Crystal record: ZrAuZn2 (F-43m)

The starting structure is a calculated one from the Open Quantum Materials Database.

Structure relaxed by r2SCAN in our DFT code. Relaxed separately: PBEsol (our DFT code).

Computing times, on virtual CPUs of a shared AMD EPYC server
Method | k-points | One run
r2SCAN (our DFT code) | 11×11×11 | 29 s on 1 CPU
PBEsol (our DFT code) | 11×11×11 | 17 s on 1 CPU
rSCAN (GPAW) | 11×11×11 | not given
HSE06 (our DFT code) | 9×9×9 | 44 s on 4 CPUs
One run is the wall time to compute the 4-atom cell from scratch, at fixed geometry with those k-points, plus any analysis of its bands, orbitals and charges, which differs between methods.

The plasma energy is the unscreened one, from the bands' slopes on the Fermi surface, which was sampled on a fine grid of its own, and not on the k-mesh. It is not the plasmon's energy, which is shifted by transitions between bands. Among metals that have been measured, Drude fits to optical data mostly come within 10% of such values for simple and noble metals. They are up to about 40% lower for transition metals and their compounds, and lower still for strongly correlated ones. Spin-orbit coupling can matter with Au: in tests on metals with 5d elements, it lowered the plasma energy by 5% typically and 17% at most. The resistivity is only the part that phonons cause in a perfect, ordered crystal, by the Boltzmann equation with harmonic phonons and no thermal expansion. In tests, half of 74 compounds measured 1.1 to 2 times r2SCAN's value, or 1.2 to 2.1 times PBEsol's, in part from their defects. A quarter measured more, carbides often several times as much, and a few about a third less than was computed. Spin-orbit coupling is left out, and can matter with Au: in tests with Ta, W, Re, Ir and Pt, leaving it out put the resistivity 4 to 36% low. With a mean free path under about 3 nm a real metal's resistivity begins to saturate. That is left out, and may be why PBEsol puts titanium's and vanadium's about 25% high. Vanadium's is 60% high in r2SCAN, which makes its coupling too strong.

The crystal is cubic (F-43m). Its primitive cell in JSON:
{"lattice_angstrom": [[0.0, 3.2347, 3.2347], [3.2347, 0.0, 3.2347], [3.2347, 3.2347, 0.0]], "species": ["Zn", "Zn", "Zr", "Au"], "fractional": [[0.5, 0.5, 0.5], [0.25, 0.25, 0.25], [0.0, 0.0, 0.0], [0.75, 0.75, 0.75]]}

Method | Formation energy (eV/atom) | Volume per atom (Å³) | Resistivity from phonons at 300 K (mean over directions), in μΩ cm | Drude plasma energy (mean over directions), in eV
r2SCAN | −0.374 | 16.92 | 44.7 | 5.20
PBEsol | −0.371 | 16.57 | 37.1 | 5.10

It has no band gap in r2SCAN. It has none in HSE06 either.

At 0 K, r2SCAN finds no imaginary vibration in a supercell of 256 atoms, though the machine-learned potential PET-OMAD-S finds a vibration that is very soft or unstable.